Relaxed structures: AgRhO2

In AgRhO2, every Ag atom was replaced by Li, Na or Cu. Each began in the structure of AgRhO2, and the atoms and the lattice relaxed within its symmetry.

AgRhO2 (R-3m), relaxed in PBEsol (Quantum ESPRESSO):
{"group": "R-3m", "cell": {"a": 3.057, "c": 18.623}, "sites": [["Ag", "3a", 0, 0, 0], ["O", "6c", 0, 0, 0.1127], ["Rh", "3b", 0, 0, 0.5]]}

AgRhO2 (R-3m), relaxed in WC (SIESTA):
{"group": "R-3m", "cell": {"a": 3.061, "c": 18.724}, "sites": [["Ag", "3a", 0, 0, 0], ["O", "6c", 0, 0, 0.1129], ["Rh", "3b", 0, 0, 0.5]]}

LiRhO2 (R-3m), unstable to distortion according to a learned potential, relaxed in WC (SIESTA):
{"group": "R-3m", "cell": {"a": 3.153, "c": 16.429}, "sites": [["Li", "3a", 0, 0, 0], ["O", "6c", 0, 0, 0.1086], ["Rh", "3b", 0, 0, 0.5]]}

NaRhO2 (R-3m), unstable to distortion according to a learned potential, relaxed in PBEsol (Quantum ESPRESSO):
{"group": "R-3m", "cell": {"a": 3.169, "c": 18.326}, "sites": [["Na", "3a", 0, 0, 0], ["O", "6c", 0, 0, 0.1158], ["Rh", "3b", 0, 0, 0.5]]}

NaRhO2 (R-3m), unstable to distortion according to a learned potential, relaxed in WC (SIESTA):
{"group": "R-3m", "cell": {"a": 3.176, "c": 18.353}, "sites": [["Na", "3a", 0, 0, 0], ["O", "6c", 0, 0, 0.1155], ["Rh", "3b", 0, 0, 0.5]]}

CuRhO2 (R-3m), relaxed in WC (SIESTA):
{"group": "R-3m", "cell": {"a": 3.072, "c": 17.063}, "sites": [["Cu", "3a", 0, 0, 0], ["O", "6c", 0, 0, 0.1076], ["Rh", "3b", 0, 0, 0.5]]}

NaRhO2 (R-3m), held on the lattice of AgRhO2, relaxed in PBEsol (Quantum ESPRESSO):
{"group": "R-3m", "cell": {"a": 3.056, "c": 18.623}, "sites": [["Na", "3a", 0, 0, 0], ["O", "6c", 0, 0, 0.113], ["Rh", "3b", 0, 0, 0.5]]}

NaRhO2 (R-3m), held on the lattice of AgRhO2, relaxed in WC (SIESTA):
{"group": "R-3m", "cell": {"a": 3.061, "c": 18.725}, "sites": [["Na", "3a", 0, 0, 0], ["O", "6c", 0, 0, 0.1126], ["Rh", "3b", 0, 0, 0.5]]}
